Relaxed structures: Hf5C2N3

In Hf5C2N3, every Hf atom was replaced by Ti or Zr. Each began in the structure of Hf5C2N3, and the atoms and the lattice relaxed within its symmetry.

Ti5C2N3 (I4/mmm), relaxed in PBEsol (VASP):
{"group": "I4/mmm", "cell": {"a": 3.0, "c": 21.202}, "sites": [["C", "4e", 0, 0, 0.301], ["N", "2b", 0, 0, 0.5], ["N", "4e", 0, 0, 0.0988], ["Ti", "2a", 0, 0, 0], ["Ti", "4e", 0, 0, 0.1997], ["Ti", "4e", 0, 0, 0.3996]]}

Ti5C2N3 (I4/mmm), held on the lattice of Hf5C2N3, relaxed in PBEsol (VASP):
{"group": "I4/mmm", "cell": {"a": 3.208, "c": 22.721}, "sites": [["C", "4e", 0, 0, 0.3013], ["N", "2b", 0, 0, 0.5], ["N", "4e", 0, 0, 0.0988], ["Ti", "2a", 0, 0, 0], ["Ti", "4e", 0, 0, 0.2005], ["Ti", "4e", 0, 0, 0.3973]]}
